Relaxed structures: Sc3Al2N5

One point defect at a time was put into Sc3Al2N5: Sc vacancy (site 1 of 2); Al-on-Sc antisite (site 1 of 2). The perfect cell has 30 atoms. Its lattice was held, and the atoms relaxed.

A neutral Sc vacancy (site 1 of 2) in Sc3Al2N5 (C2/m), 30-atom cell, spin-polarized, relaxed in PBEsol (VASP):
29
Lattice="5.0727 -4.5977 -0.0009 5.0727 4.5977 -0.0009 -3.6904 0 6.5089" pbc="T T T"
Sc 5.146 -3.102 0.028
Sc 5.146 3.102 0.028
Sc 5.035 0 0.061
N 3.777 -1.601 0.687
N 8.796 0 0.728
N 3.777 1.601 0.687
Sc 7.366 -1.605 1.376
Sc 7.366 1.605 1.376
N 0.785 -1.584 2.112
N 5.925 0 2.068
N 0.785 1.584 2.112
Al 4.532 -1.481 2.594
Al -0.345 0 2.579
Al 4.532 1.481 2.594
N 3.21 -3.013 3.255
N 3.233 0 3.286
N 3.21 3.013 3.255
Al 1.842 -1.479 3.83
Al 1.842 1.479 3.83
Al 6.866 0 3.866
N 5.578 -1.53 4.445
N 0.533 0 4.45
N 5.578 1.53 4.445
Sc -0.891 -1.519 5.179
Sc 4.171 0 5.196
Sc -0.891 1.519 5.179
N -2.376 0 5.614
N 2.769 -1.536 5.811
N 2.769 1.536 5.811
